Relaxed structures: Co3Si

In Co3Si, one Co atom in 18 was replaced by Hf or Ta. All runs used one cell of 24 atoms, in which the atoms and the lattice relaxed.

Hf substituting for Co in Co3Si (P63/mmc), 1 in 18, relaxed in r2SCAN:
24
Lattice="-2.5243 4.2791 3.9725 -2.5033 -4.2638 3.9696 5.0069 -0.0111 3.9581" pbc="T T T"
Co 1.288 -0.796 2.893
Co -1.344 -0.672 2.919
Co 0.079 1.378 2.976
Co -1.248 -3.572 4.939
Si 2.633 -1.432 4.903
Co -1.308 0.842 4.922
Si -2.694 -1.405 5.02
Hf -0.049 -1.298 4.951
Co 1.337 0.729 4.983
Co 3.804 0.765 4.952
Si -0.002 2.837 4.95
Co -2.601 2.902 4.956
Si -2.544 1.319 6.825
Co 2.561 -2.858 6.947
Co 0.016 1.371 6.92
Si 2.477 1.413 6.94
Co 1.229 3.569 6.914
Si 0.015 -2.969 7.045
Co -3.81 -0.765 6.974
Co 1.254 -0.789 6.997
Co -1.347 -0.68 7.006
Co -0.04 -1.387 8.934
Co 1.205 0.714 8.917
Co -1.227 0.801 8.946

Hf substituting for Co in Co3Si (P63/mmc), 1 in 18, relaxed in PBEsol:
24
Lattice="-2.5167 4.2722 3.9671 -2.4993 -4.2593 3.9644 4.996 -0.0091 3.9533" pbc="T T T"
Co 1.284 -0.783 2.891
Co -1.334 -0.681 2.914
Co 0.071 1.373 2.979
Co -1.249 -3.555 4.933
Si 2.631 -1.431 4.895
Hf -0.041 -1.299 4.946
Co -1.311 0.823 4.913
Co 3.795 0.756 4.949
Si -0.005 2.828 4.945
Co -2.579 2.896 4.948
Si -2.683 -1.409 5.013
Co 1.333 0.729 4.979
Si -2.536 1.326 6.816
Co 2.544 -2.855 6.935
Co 0.007 1.368 6.907
Si 2.474 1.415 6.93
Co 1.228 3.564 6.906
Si 0.013 -2.954 7.038
Co -3.799 -0.755 6.963
Co 1.254 -0.782 6.99
Co -1.34 -0.685 6.999
Co -0.038 -1.385 8.924
Co 1.202 0.713 8.902
Co -1.226 0.794 8.932

Ta substituting for Co in Co3Si (P63/mmc), 1 in 18, relaxed in r2SCAN:
24
Lattice="-2.4988 4.2641 3.9635 -2.4988 -4.2641 3.9635 4.9776 0 3.9509" pbc="T T T"
Co -1.287 -0.745 2.937
Co 1.282 -0.737 2.919
Co 0.01 1.376 2.987
Co -1.266 -3.488 4.942
Si 2.626 -1.427 4.897
Ta -0.008 -1.302 4.949
Co -1.312 0.757 4.924
Si -0.008 2.834 4.949
Co -2.517 2.885 4.943
Si -2.643 -1.427 5.002
Co 3.762 0.735 4.952
Co 1.295 0.757 4.974
Si -2.519 1.324 6.822
Co 2.48 -2.86 6.925
Co -0.027 1.376 6.911
Si 2.48 1.418 6.925
Co 1.243 3.54 6.9
Si 0.003 -2.941 7.04
Co -3.759 -0.724 6.961
Co -1.299 -0.737 6.98
Co 1.27 -0.745 6.962
Co 0.001 -1.379 8.919
Co 1.199 0.735 8.897
Co -1.249 0.776 8.92

Ta substituting for Co in Co3Si (P63/mmc), 1 in 18, relaxed in PBEsol:
24
Lattice="-2.4961 4.2608 3.957 -2.4961 -4.2608 3.957 4.9707 0 3.9437" pbc="T T T"
Co -1.284 -0.745 2.931
Co 1.279 -0.736 2.914
Co 0.01 1.373 2.986
Co -1.266 -3.485 4.936
Si 2.622 -1.428 4.888
Ta -0.009 -1.303 4.941
Co 3.757 0.731 4.946
Co -1.314 0.752 4.914
Si -0.009 2.828 4.941
Co -2.51 2.884 4.933
Si -2.639 -1.428 4.993
Co 1.296 0.752 4.967
Si -2.516 1.329 6.811
Co 2.476 -2.859 6.913
Co -3.753 -0.719 6.949
Co -0.028 1.373 6.896
Si 2.476 1.422 6.913
Co 1.239 3.541 6.89
Si 0.002 -2.932 7.028
Co -1.297 -0.736 6.967
Co 1.267 -0.745 6.951
Co -0.004 -1.377 8.905
Co 1.196 0.731 8.879
Co -1.248 0.776 8.903

Ta substituting for Co in Co3Si (P63/mmc), 1 in 18, relaxed in HSE06:
24
Lattice="-2.4864 4.2492 3.9405 -2.4864 -4.2492 3.9405 4.9661 0 3.9365" pbc="T T T"
Co -1.279 -0.73 2.93
Co 1.278 -0.742 2.906
Co 0.023 1.37 2.948
Co -1.259 -3.482 4.906
Si 2.638 -1.417 4.882
Ta -0.003 -1.275 4.924
Co 3.751 0.745 4.914
Co -1.293 0.773 4.908
Co 1.287 0.773 4.94
Si -0.003 2.843 4.924
Co -2.521 2.881 4.918
Si -2.643 -1.417 4.966
Si -2.508 1.283 6.793
Co 2.48 -2.848 6.892
Co -3.744 -0.742 6.924
Co -1.283 -0.742 6.942
Co 1.273 -0.73 6.918
Co -0.029 1.37 6.899
Si 2.48 1.4 6.892
Co 1.253 3.507 6.864
Si 0.017 -2.966 6.995
Co 0.029 -1.368 8.871
Co 1.21 0.745 8.87
Co -1.232 0.768 8.883
